Relaxed structures: SnAl2HfO6

Hydrostatic pressure was applied to SnAl2HfO6. The atoms and the lattice relaxed at each pressure.

SnAl2HfO6 (P4/mmm), unstable to distortion according to a learned potential, relaxed in PBE (Quantum ESPRESSO):
{"group": "P4/mmm", "cell": {"a": 3.708, "c": 7.515}, "sites": [["Al", "2g", 0, 0, 0.2557], ["Hf", "1d", 0.5, 0.5, 0.5], ["O", "1a", 0, 0, 0], ["O", "1b", 0, 0, 0.5], ["O", "4i", 0, 0.5, 0.2864], ["Sn", "1c", 0.5, 0.5, 0]]}

SnAl2HfO6 (P4/mmm), at 2 GPa, relaxed in PBE (Quantum ESPRESSO):
{"group": "P4/mmm", "cell": {"a": 3.697, "c": 7.486}, "sites": [["Al", "2g", 0, 0, 0.2552], ["Hf", "1d", 0.5, 0.5, 0.5], ["O", "1a", 0, 0, 0], ["O", "1b", 0, 0, 0.5], ["O", "4i", 0, 0.5, 0.286], ["Sn", "1c", 0.5, 0.5, 0]]}

SnAl2HfO6 (P4/mmm), at 4 GPa, relaxed in PBE (Quantum ESPRESSO):
{"group": "P4/mmm", "cell": {"a": 3.686, "c": 7.459}, "sites": [["Al", "2g", 0, 0, 0.2547], ["Hf", "1d", 0.5, 0.5, 0.5], ["O", "1a", 0, 0, 0], ["O", "1b", 0, 0, 0.5], ["O", "4i", 0, 0.5, 0.2856], ["Sn", "1c", 0.5, 0.5, 0]]}

SnAl2HfO6 (P4/mmm), at 6 GPa, relaxed in PBE (Quantum ESPRESSO):
{"group": "P4/mmm", "cell": {"a": 3.675, "c": 7.434}, "sites": [["Al", "2g", 0, 0, 0.2543], ["Hf", "1d", 0.5, 0.5, 0.5], ["O", "1a", 0, 0, 0], ["O", "1b", 0, 0, 0.5], ["O", "4i", 0, 0.5, 0.2852], ["Sn", "1c", 0.5, 0.5, 0]]}
